Relaxed structures: Pb3SSe2

Films of Pb3SSe2 with (11-20) faces were cut to different thicknesses. Each has the bulk's composition, and bare surfaces. Indices refer to the conventional cell of the ordered crystal (P-3m1). On the cubic axes of the simpler crystal in which S and Se aren't told apart, (11-20) is of the type {110}. The in-plane lattice was held at the bulk's, and all atoms relaxed.

The (11-20) surface of Pb3SSe2 (P-3m1), 4.3 Å film, relaxed in r2SCAN (VASP):
12
Lattice="7.484 0 0 0 10.5799 0 0 0 15.1308" pbc="T T F"
Pb 1.336 3.578 6.529
Pb 6.148 7.002 6.529
Pb 3.742 0 6.576
Se 6.267 1.799 6.741
Se 1.217 8.781 6.741
S 3.742 5.29 6.975
S 0 5.29 8.155
Se 2.525 1.799 8.39
Se 4.959 8.781 8.39
Pb 0 0 8.555
Pb 5.078 3.578 8.602
Pb 2.406 7.002 8.602

The (11-20) surface of Pb3SSe2 (P-3m1), 4.3 Å film, relaxed in PBEsol (GPAW):
12
Lattice="7.3815 0 0 0 10.434 0 0 0 15.1308" pbc="T T F"
Pb 1.326 3.52 6.539
Pb 6.055 6.914 6.539
Pb 3.691 0 6.598
Se 6.185 1.774 6.715
Se 1.196 8.66 6.715
S 3.691 5.217 6.973
S 0 5.217 8.158
Se 2.494 1.774 8.416
Se 4.887 8.66 8.416
Pb 0 0 8.533
Pb 5.017 3.52 8.592
Pb 2.365 6.914 8.592

The (11-20) surface of Pb3SSe2 (P-3m1), 6.4 Å film, relaxed in r2SCAN (VASP):
18
Lattice="7.484 0 0 0 10.5799 0 0 0 17.2616" pbc="T T F"
Pb 3.742 0 6.542
Se 6.163 1.687 6.495
Se 1.321 8.893 6.495
Pb 1.486 3.801 6.637
Pb 5.998 6.779 6.637
S 3.742 5.29 6.656
Pb 0 0 8.631
Se 2.477 1.876 8.631
Pb 5.155 3.335 8.631
S 0 5.29 8.631
Pb 2.329 7.245 8.631
Se 5.007 8.704 8.631
Pb 1.486 3.801 10.625
S 3.742 5.29 10.606
Pb 5.998 6.779 10.625
Pb 3.742 0 10.72
Se 6.163 1.687 10.767
Se 1.321 8.893 10.767

The (11-20) surface of Pb3SSe2 (P-3m1), 6.4 Å film, relaxed in PBEsol (GPAW):
18
Lattice="7.3815 0 0 0 10.434 0 0 0 17.2616" pbc="T T F"
Se 6.159 1.738 6.548
Se 1.223 8.696 6.548
Pb 3.691 0 6.577
Pb 1.319 3.638 6.632
Pb 6.062 6.796 6.632
S 3.691 5.217 6.711
Pb 0 0 8.631
Se 2.461 1.788 8.631
Pb 4.982 3.448 8.631
S 0 5.217 8.631
Pb 2.4 6.986 8.631
Se 4.92 8.646 8.631
Pb 1.319 3.638 10.63
S 3.691 5.217 10.551
Pb 6.062 6.796 10.63
Pb 3.691 0 10.685
Se 6.159 1.738 10.714
Se 1.223 8.696 10.714

The (11-20) surface of Pb3SSe2 (P-3m1), 8.5 Å film, relaxed in r2SCAN (VASP):
24
Lattice="7.484 0 0 0 10.5799 0 0 0 19.3925" pbc="T T F"
Pb 3.742 0 6.426
Pb 1.311 3.62 6.448
Pb 6.173 6.96 6.448
Se 6.248 1.816 6.526
Se 1.236 8.764 6.526
S 3.742 5.29 6.744
S 0 5.29 8.17
Se 2.521 1.782 8.281
Se 4.963 8.798 8.281
Pb 0 0 8.369
Pb 5.049 3.565 8.439
Pb 2.435 7.015 8.439
Pb 3.742 0 11.023
Pb 1.307 3.565 10.954
Pb 6.177 7.015 10.954
Se 6.263 1.782 11.111
Se 1.221 8.798 11.111
S 3.742 5.29 11.223
S 0 5.29 12.648
Se 2.506 1.816 12.867
Pb 5.053 3.62 12.945
Pb 2.431 6.96 12.945
Se 4.978 8.764 12.867
Pb 0 0 12.967

The (11-20) surface of Pb3SSe2 (P-3m1), 8.5 Å film, relaxed in PBEsol (GPAW):
24
Lattice="7.3815 0 0 0 10.434 0 0 0 19.3925" pbc="T T F"
Pb 3.691 0 6.515
Se 6.16 1.795 6.557
Pb 1.28 3.57 6.552
Pb 6.102 6.864 6.552
Se 1.221 8.639 6.557
S 3.691 5.217 6.768
S 0 5.217 8.303
Pb 0 0 8.408
Se 2.487 1.754 8.385
Se 4.895 8.68 8.385
Pb 4.971 3.52 8.483
Pb 2.411 6.914 8.483
Pb 1.28 3.52 10.909
Pb 6.102 6.914 10.909
Pb 3.691 0 10.985
Se 6.177 1.754 11.007
Se 1.204 8.68 11.007
S 3.691 5.217 11.09
S 0 5.217 12.624
Se 2.469 1.795 12.835
Pb 4.971 3.57 12.84
Pb 2.411 6.864 12.84
Se 4.912 8.639 12.835
Pb 0 0 12.877
